GeBiGaTe4 (P2)

This crystal was built from GeBiSbTe4 (P2; itself made from GeSb2Te4 by substitution) by replacing Sb by Ga.

How was it computed?
PBE: plane-wave DFT (GPAW), gave the structure
PET-OMAD-S: machine-learned potential, relaxed for itself

Computing times, on virtual CPUs of a shared server
Method | k-points | One run
PBE (GPAW) | 5×4×5 | 3.7 min on 8 CPUs
PET-OMAD-S | n/a | under 1 s on 1 CPU
One run is the wall time to compute the 14-atom cell from scratch, at fixed geometry with those k-points, plus any analysis of its bands, orbitals and charges, which differs between methods.

The density of states is a broadened average over interpolated bands, and can be 20% or more from the value at the Fermi level itself.

Where are the atoms?
The crystal is monoclinic, P2 (No. 3), with a = 7.063 Å, b = 9.746 Å, c = 7.175 Å, β = 105.4°. Its sites are Ge 1a (0, 0.950, 0), 1d (1/2, 0.478, 1/2); Ga 1c (1/2, 0.660, 0), 1a (0, 0.432, 0); Te 2e (0.274, 0.762, 0.222), 2e (0.755, 0.045, 0.227), 2e (0.292, 0.282, 0.243), 2e (0.199, 0.544, 0.747); Bi 1d (1/2, 0.974, 1/2), 1b (0, 0.241, 1/2).

What does the calculation predict?
Property | PBE | PET-OMAD-S
Formation energy (eV/atom) | −0.111 | −0.095
Volume per atom (Å³) | 34.01 | 30.79
Bulk modulus (GPa) | n/a | 24
Density of states within 0.4 eV of E_F (states/eV per atom) | 0.23 | n/a

It has no band gap in PBE.

What is known of its stability?
At 0 K, PET-OMAD-S finds a vibration that is very soft or unstable.